Relaxed structures: Pd14PtAu18

A second Pt atom was put on Pd sites at different distances from the first, in Pt-doped Pd5Au6. All runs used one cell of 33 atoms, in which the atoms and the lattice relaxed.

Pd14PtAu18 (C2/m), relaxed in PBEsol:
{"group": "C2/m", "cell": {"a": 14.608, "b": 10.414, "c": 7.524, "beta": 109.04}, "sites": [["Au", "4i", 0.0177, 0.5, 0.827], ["Au", "4i", 0.1491, 0, 0.8387], ["Au", "4i", 0.1848, 0, 0.4944], ["Au", "8j", 0.0173, 0.1423, 0.3285], ["Au", "8j", 0.1494, 0.3579, 0.339], ["Au", "8j", 0.1839, 0.3581, 0.9946], ["Pd", "4g", 0, 0.2707, 0], ["Pd", "4h", 0, 0.3678, 0.5], ["Pd", "4i", 0.1666, 0.5, 0.6668], ["Pd", "8j", 0.1665, 0.132, 0.1664], ["Pd", "8j", 0.1671, 0.2291, 0.6668], ["Pt", "2a", 0, 0, 0]]}

Pd13Pt2Au18 (P1), close pair, relaxed in PBEsol:
33
Lattice="6.1713 -0.0052 4.33 5.908 -5.2031 -4.2845 5.9044 5.205 -4.2918" pbc="T T T"
Pt 10.865 -1.369 -6.436
Pd 10.877 1.373 -6.424
Au 8.104 -1.473 -5.84
Au 8.111 1.496 -5.83
Au 12.688 -0.011 -4.856
Pd 9.94 -2.809 -4.285
Pd 5.914 -2.386 -4.28
Pd 9.933 -0.005 -4.276
Pd 9.951 2.819 -4.273
Pt 5.9 5.2 -4.288
Au 7.183 0.01 -3.69
Au 15.213 0.012 -3.663
Au 7.739 -3.724 -2.719
Au 11.754 -1.487 -2.699
Au 11.757 1.464 -2.704
Au 7.732 3.707 -2.729
Pd 8.989 -1.376 -2.125
Pd 9.004 1.369 -2.121
Au 10.256 -3.721 -1.522
Au 6.23 -1.471 -1.544
Au 6.242 1.485 -1.536
Au 10.243 3.734 -1.544
Au 2.756 -0.009 -0.579
Au 10.803 -0.013 -0.552
Pd 8.036 -2.821 0.027
Pd 8.053 -0.004 0.027
Pd 12.055 2.388 0.033
Pd 8.059 2.812 0.037
Au 5.302 0.01 0.601
Au 9.867 -1.491 1.595
Au 9.872 1.458 1.6
Pd 7.102 -1.376 2.175
Pd 7.111 1.364 2.19

Pd13Pt2Au18 (P1), middle pair, relaxed in PBEsol:
33
Lattice="6.1754 0.0018 4.3128 5.9202 -5.2057 -4.2876 5.9211 5.2042 -4.2846" pbc="T T T"
Pd 10.9 -1.372 -6.425
Pd 10.895 1.373 -6.43
Au 8.125 -1.472 -5.839
Au 8.129 1.472 -5.844
Au 12.704 -0.002 -4.857
Pd 9.942 -2.821 -4.281
Pd 9.945 0.003 -4.275
Pd 5.944 2.385 -4.281
Pd 9.949 2.82 -4.286
Au 7.198 -0.004 -3.686
Au 15.259 -0.011 -3.676
Au 7.743 -3.72 -2.721
Au 11.765 -1.484 -2.725
Au 11.77 1.487 -2.723
Au 7.754 3.738 -2.718
Pd 9.01 -1.376 -2.127
Pd 9.003 1.381 -2.128
Au 10.27 -3.724 -1.535
Au 6.245 -1.482 -1.537
Au 6.23 1.476 -1.538
Au 10.282 3.712 -1.525
Au 2.762 0.004 -0.588
Au 10.828 0.002 -0.578
Pd 8.065 -2.822 0.023
Pd 12.094 -2.385 0.026
Pt 0.006 0.003 -0.002
Pd 8.066 0.005 0.017
Pt 8.055 2.806 0.02
Au 5.302 -0.007 0.607
Au 9.888 -1.471 1.576
Au 9.896 1.484 1.571
Pd 7.123 -1.373 2.169
Pd 7.119 1.38 2.164

Pd13Pt2Au18 (C2), far pair, relaxed in PBEsol:
{"group": "C2", "cell": {"a": 14.596, "b": 10.409, "c": 7.538, "beta": 108.96}, "sites": [["Au", "4c", 0.017, 0.5001, 0.8274], ["Au", "4c", 0.0174, 0.8576, 0.3287], ["Au", "4c", 0.0174, 0.1419, 0.3281], ["Au", "4c", 0.1489, 0.0001, 0.8382], ["Au", "4c", 0.15, 0.3573, 0.3393], ["Au", "4c", 0.1501, 0.643, 0.3395], ["Au", "4c", 0.1838, 0.6416, 0.9949], ["Au", "4c", 0.1842, 0.3586, 0.9965], ["Au", "4c", 0.1848, 0.0002, 0.4944], ["Pd", "2a", 0, 0.2703, 0], ["Pd", "2a", 0, 0.7293, 0], ["Pd", "2b", 0, 0.6318, 0.5], ["Pd", "4c", 0.1663, 0.4996, 0.6669], ["Pd", "4c", 0.1664, 0.8682, 0.1658], ["Pd", "4c", 0.1665, 0.23, 0.6679], ["Pd", "4c", 0.1668, 0.1315, 0.1661], ["Pd", "4c", 0.1669, 0.7708, 0.667], ["Pt", "2a", 0, 0.9998, 0], ["Pt", "2b", 0, 0.368, 0.5]]}

Pd5Au6 (C2/m), relaxed in PBEsol:
{"group": "C2/m", "cell": {"a": 8.048, "b": 10.441, "c": 4.685, "beta": 113.76}, "sites": [["Au", "4i", 0.191, 0.5, 0.1387], ["Au", "8j", 0.1897, 0.3578, 0.639], ["Pd", "2a", 0, 0, 0], ["Pd", "4g", 0, 0.2717, 0], ["Pd", "4h", 0, 0.1326, 0.5]]}
